Crystal record: TaTi2C2N (P-3m1)

This crystal was derived from HfTi2C2N (P-3m1; itself made from TiC by substitution) by replacing Hf by Ta.

How was it computed?
The geometry is from PBEsol (VASP, 520 eV cutoff) under symmetry constraints. Values from the machine-learned potential PET-OMAD-S follow a separate relaxation.

Computing times, on virtual CPUs of a shared server
Method | k-points | One run
PBEsol (VASP) | 13×13×5 | 75 s on 1 CPU
TPSS (VASP) | 13×13×5 | 4.2 min on 1 CPU
PET-OMAD-S | n/a | under 1 s on 1 CPU
One run is the wall time to compute the 6-atom cell from scratch, at fixed geometry with those k-points, plus any analysis of its bands, orbitals and charges, which differs between methods.

The formation energy's elemental references include diamond-cubic C. The plasma energy is the unscreened one, from the bands' slopes on the Fermi surface, which was sampled on a fine grid of its own, and not on the k-mesh. It is not the plasmon's energy, which is shifted by transitions between bands. Among metals that have been measured, Drude fits to optical data mostly come within 10% of such values for simple and noble metals. They are up to about 40% lower for transition metals and their compounds, and lower still for strongly correlated ones. The mean over directions is a root mean square. Spin-orbit coupling can matter with Ta: in tests on metals with 5d elements, it lowered the plasma energy by 5% typically and 17% at most. The product ρλ of resistivity and mean free path follows from the Fermi surface alone, which was sampled on a fine grid of its own, and not on the k-mesh. It assumes one mean free path λ for all electrons, and gives neither ρ nor λ by itself. The smaller it is, the less resistivity a thin film's or wire's surfaces add. As a guide to real films it is rough: among metals that have been measured, fits to resistivity against thickness match it for some, and are larger for most, at times tenfold. The mean over directions is a harmonic one. Spin-orbit coupling can matter with Ta: in tests on W and Pt, it raised ρλ by 10 to 25%.

Where are the atoms?
data_TaTi2C2N
_symmetry_space_group_name_H-M 'P-3m1'
_symmetry_Int_Tables_number 164
_cell_length_a 3.06
_cell_length_b 3.06
_cell_length_c 7.468
_cell_angle_alpha 90
_cell_angle_beta 90
_cell_angle_gamma 120
loop_
_atom_site_label
_atom_site_fract_x
_atom_site_fract_y
_atom_site_fract_z
C1 0.3333 0.6667 0.1747
N1 0 0 0.5
Ti1 0.6667 0.3333 0.3359
Ta1 0 0 0

What is known of its stability?
At 0 K, PET-OMAD-S finds no imaginary vibration in a supercell of 24 atoms.

What does the calculation predict?
Property | PBEsol | PET-OMAD-S
Formation energy (eV/atom) | −1.210 | −1.247
Volume per atom (Å³) | 10.09 | 10.05
Drude plasma energy (mean over directions), in eV | 6.31 | n/a
Resistivity times mean free path, ρλ (mean over directions), in 10⁻¹⁶ Ω m² | 8.5 | n/a

It has no band gap in PBEsol, and the states at the Fermi level are mainly Ti d.